Relaxed structures: SiGe

In SiGe, every Ge atom was replaced by C or Sn. Each began in the structure of SiGe, and the atoms and the lattice relaxed within its symmetry.

SiC (P3m1), unstable to distortion according to a learned potential, relaxed in PBEsol (Quantum ESPRESSO):
{"group": "P3m1", "cell": {"a": 2.715, "c": 9.761}, "sites": [["C", "1a", 0, 0, 0.4413], ["C", "1c", "2/3", "1/3", 0.2344], ["C", "1c", "2/3", "1/3", 0.3896], ["Si", "1a", 0, 0, 0.6421], ["Si", "1b", "1/3", "2/3", 0.1429], ["Si", "1b", "1/3", "2/3", 0.8997]]}
